Ni4Cu3 (I4/mmm)

Ni4Cu3 was modelled from Au4Cu3 (I4/mmm) by replacing Au by Zn, then replacing Zn by Ni.

Method
Structure relaxed by PBEsol in our DFT code. Also run on that structure: MS-B86bl (VASP). Relaxed separately: r2SCAN (our DFT code).

Computing times, on virtual CPUs of a shared AMD EPYC server
Method | k-points | One run
PBEsol (our DFT code) | 13×13×13 | 2.1 min on 1 CPU
MS-B86bl (VASP) | 13×13×13 | not given
r2SCAN (our DFT code) | 13×13×13 | 1.7 min on 2 CPUs
PBEsol+DMFT (w2dynamics) | 12×12×12 | not given
One run is the wall time to compute the 7-atom cell from scratch, at fixed geometry with those k-points, plus any analysis of its bands, orbitals and charges, which differs between methods. DMFT's k-points and times are for primitive cells, which can have fewer atoms, and one run covers its bands and all the iterations of its loop.

MS-B86bl is a meta-GGA “made simple”, meant for molecules on metals. The density of states is a broadened average over interpolated bands, and can be 20% or more from the value at the Fermi level itself. Bulk Ni4Cu3 was computed with parallel spins. At its relaxed geometry under PBEsol, the lower of two antiparallel starts ends within 15 meV per magnetic atom, so the true order is left open.

Structure
The crystal is tetragonal (I4/mmm). Its primitive cell in extended XYZ format, in Å:
7
Lattice="-2.0039 0 2.0039 -2.0039 0 -2.0039 0 -9.4197 2.0039" pbc="T T T"
Cu 0 0 0
Cu -2.004 -4.017 0
Cu -2.004 -5.403 2.004
Ni -2.004 -6.781 0
Ni -2.004 -2.639 2.004
Ni -2.004 -1.362 0
Ni -2.004 -8.057 2.004

Properties
Property | PBEsol | MS-B86bl | r2SCAN
Formation energy (eV/atom) | 0.086 | n/a | n/a
Spin moment per atom (μB) | 0.22 | 0.30 | 0.32
Volume per atom (Å³) | 10.81 | n/a | n/a
Density of states at E_F (states/eV per atom) | 1.13 | 0.79 | 0.80
Highest phonon at Γ (cm⁻¹) | 271 | n/a | n/a

It has no band gap in PBEsol, and the states at the Fermi level are mainly Ni d. The hybrid HSE06 in our DFT code has no result, as it relaxes the crystal to another structure. The hybrid HSE12s in our DFT code has no result, as it relaxes the crystal to another structure. Dynamical mean-field theory (PBEsol+DMFT in w2dynamics; U = 8.5 eV and J = 0.93 eV on Ni d) describes the paramagnet at 600 K. Such results depend on U and J. The paramagnet is a Fermi liquid. It has a mass enhancement of 2.1 and no large unscreened d moment.

Stability
At 0 K, PBEsol finds no imaginary vibration at the zone centre. In PBEsol it is unstable against its elements.